Relaxed structures: BaMoO3

In BaMoO3 at 20 GPa, every Ba atom was replaced by Ca, Sr or Pb. Each began in the structure of BaMoO3, and the atoms and the lattice relaxed at 20 GPa within its symmetry.

BaMoO3 (Pm-3m), at 20 GPa, relaxed in r2SCAN (our DFT code):
{"group": "Pm-3m", "cell": {"a": 3.926}, "sites": [["Ba", "1b", 0.5, 0.5, 0.5], ["Mo", "1a", 0, 0, 0], ["O", "3d", 0, 0, 0.5]]}

BaMoO3 (Pm-3m), at 20 GPa, relaxed in PBE+SOC (our DFT code):
{"group": "Pm-3m", "cell": {"a": 3.938}, "sites": [["Ba", "1b", 0.5, 0.5, 0.5], ["Mo", "1a", 0, 0, 0], ["O", "3d", 0, 0, 0.5]]}

BaMoO3 (Pm-3m), at 20 GPa, relaxed in LAK (VASP):
{"group": "Pm-3m", "cell": {"a": 3.968}, "sites": [["Ba", "1b", 0.5, 0.5, 0.5], ["Mo", "1a", 0, 0, 0], ["O", "3d", 0, 0, 0.5]]}

CaMoO3 (Pm-3m), at 20 GPa, relaxed in r2SCAN (our DFT code):
{"group": "Pm-3m", "cell": {"a": 3.823}, "sites": [["Ca", "1b", 0.5, 0.5, 0.5], ["Mo", "1a", 0, 0, 0], ["O", "3d", 0, 0, 0.5]]}

CaMoO3 (Pm-3m), at 20 GPa, relaxed in PBE (GPAW):
{"group": "Pm-3m", "cell": {"a": 3.836}, "sites": [["Ca", "1b", 0.5, 0.5, 0.5], ["Mo", "1a", 0, 0, 0], ["O", "3d", 0, 0, 0.5]]}

CaMoO3 (Pm-3m), at 20 GPa, relaxed in PBE+SOC (our DFT code):
{"group": "Pm-3m", "cell": {"a": 3.84}, "sites": [["Ca", "1b", 0.5, 0.5, 0.5], ["Mo", "1a", 0, 0, 0], ["O", "3d", 0, 0, 0.5]]}

CaMoO3 (Pm-3m), at 20 GPa, relaxed in LAK (VASP):
{"group": "Pm-3m", "cell": {"a": 3.857}, "sites": [["Ca", "1b", 0.5, 0.5, 0.5], ["Mo", "1a", 0, 0, 0], ["O", "3d", 0, 0, 0.5]]}

CaMoO3 (Pm-3m), at 20 GPa, relaxed in WC (SIESTA):
{"group": "Pm-3m", "cell": {"a": 3.82}, "sites": [["Ca", "1b", 0.5, 0.5, 0.5], ["Mo", "1a", 0, 0, 0], ["O", "3d", 0, 0, 0.5]]}

SrMoO3 (Pm-3m), at 20 GPa, relaxed in r2SCAN (our DFT code):
{"group": "Pm-3m", "cell": {"a": 3.863}, "sites": [["Mo", "1a", 0, 0, 0], ["O", "3d", 0, 0, 0.5], ["Sr", "1b", 0.5, 0.5, 0.5]]}

SrMoO3 (Pm-3m), at 20 GPa, relaxed in PBE (GPAW):
{"group": "Pm-3m", "cell": {"a": 3.877}, "sites": [["Mo", "1a", 0, 0, 0], ["O", "3d", 0, 0, 0.5], ["Sr", "1b", 0.5, 0.5, 0.5]]}

SrMoO3 (Pm-3m), at 20 GPa, relaxed in PBE+SOC (our DFT code):
{"group": "Pm-3m", "cell": {"a": 3.88}, "sites": [["Mo", "1a", 0, 0, 0], ["O", "3d", 0, 0, 0.5], ["Sr", "1b", 0.5, 0.5, 0.5]]}

SrMoO3 (Pm-3m), at 20 GPa, relaxed in LAK (VASP):
{"group": "Pm-3m", "cell": {"a": 3.9}, "sites": [["Mo", "1a", 0, 0, 0], ["O", "3d", 0, 0, 0.5], ["Sr", "1b", 0.5, 0.5, 0.5]]}

SrMoO3 (Pm-3m), at 20 GPa, relaxed in WC (SIESTA):
{"group": "Pm-3m", "cell": {"a": 3.857}, "sites": [["Mo", "1a", 0, 0, 0], ["O", "3d", 0, 0, 0.5], ["Sr", "1b", 0.5, 0.5, 0.5]]}

PbMoO3 (Pm-3m), at 20 GPa, relaxed in r2SCAN (our DFT code):
{"group": "Pm-3m", "cell": {"a": 3.888}, "sites": [["Mo", "1a", 0, 0, 0], ["O", "3d", 0, 0, 0.5], ["Pb", "1b", 0.5, 0.5, 0.5]]}

PbMoO3 (Pm-3m), at 20 GPa, relaxed in PBE (GPAW):
{"group": "Pm-3m", "cell": {"a": 3.901}, "sites": [["Mo", "1a", 0, 0, 0], ["O", "3d", 0, 0, 0.5], ["Pb", "1b", 0.5, 0.5, 0.5]]}

PbMoO3 (Pm-3m), at 20 GPa, relaxed in PBE+SOC (our DFT code):
{"group": "Pm-3m", "cell": {"a": 3.905}, "sites": [["Mo", "1a", 0, 0, 0], ["O", "3d", 0, 0, 0.5], ["Pb", "1b", 0.5, 0.5, 0.5]]}

PbMoO3 (Pm-3m), at 20 GPa, relaxed in LAK (VASP):
{"group": "Pm-3m", "cell": {"a": 3.933}, "sites": [["Mo", "1a", 0, 0, 0], ["O", "3d", 0, 0, 0.5], ["Pb", "1b", 0.5, 0.5, 0.5]]}

PbMoO3 (Pm-3m), at 20 GPa, relaxed in WC (SIESTA):
{"group": "Pm-3m", "cell": {"a": 3.884}, "sites": [["Mo", "1a", 0, 0, 0], ["O", "3d", 0, 0, 0.5], ["Pb", "1b", 0.5, 0.5, 0.5]]}
